Relaxed structures: Mn2O3

In Mn2O3, every Mn atom was replaced by Al or V. Each began in the structure of Mn2O3, and the atoms and the lattice relaxed within its symmetry.

Al2O3 (Ia-3), relaxed in PBEsol (VASP):
{"group": "Ia-3", "cell": {"a": 8.91}, "sites": [["Al", "8a", 0, 0, 0], ["Al", "24d", 0, 0.25, 0.2877], ["O", "48e", 0.0905, 0.1394, 0.6358]]}

Al2O3 (Ia-3), held on the lattice of Mn2O3, relaxed in PBEsol (VASP):
{"group": "Ia-3", "cell": {"a": 9.382}, "sites": [["Al", "8a", 0, 0, 0], ["Al", "24d", 0, 0.25, 0.29], ["O", "48e", 0.0876, 0.1323, 0.6425]]}
